Relaxed structures: ZrO2

A uniaxial stress strained ZrO2 along [010]. Positive strain is tensile. The atoms and the rest of the lattice relaxed, so that the only stress is the imposed one.

ZrO2 (P21/c), -1% uniaxial strain along [010], relaxed in PBEsol (VASP):
{"group": "P2_1/c", "cell": {"a": 5.155, "b": 5.163, "c": 5.327, "beta": 99.81}, "sites": [["O", "4e", 0.0664, 0.1712, 0.8477], ["O", "4e", 0.4495, 0.7435, 0.9788], ["Zr", "4e", 0.2768, 0.0429, 0.2091]]}

ZrO2 (P21/c), +1% uniaxial strain along [010], relaxed in PBEsol (VASP):
{"group": "P2_1/c", "cell": {"a": 5.106, "b": 5.267, "c": 5.268, "beta": 99.35}, "sites": [["O", "4e", 0.0736, 0.1565, 0.8354], ["O", "4e", 0.4478, 0.7412, 0.9808], ["Zr", "4e", 0.2775, 0.0431, 0.2099]]}

ZrO2 (P21/c), +2% uniaxial strain along [010], relaxed in PBEsol (VASP):
{"group": "P2_1/c", "cell": {"a": 5.081, "b": 5.319, "c": 5.244, "beta": 99.14}, "sites": [["O", "4e", 0.0757, 0.1522, 0.8317], ["O", "4e", 0.4473, 0.7403, 0.9812], ["Zr", "4e", 0.2776, 0.0433, 0.2105]]}

ZrO2 (P21/c), +2% uniaxial strain along [010], other dimensions held, relaxed in PBEsol (VASP):
{"group": "P2_1/c", "cell": {"a": 5.131, "b": 5.319, "c": 5.297, "beta": 99.58}, "sites": [["O", "4e", 0.0706, 0.1609, 0.8395], ["O", "4e", 0.4498, 0.7412, 0.9788], ["Zr", "4e", 0.277, 0.0445, 0.2101]]}
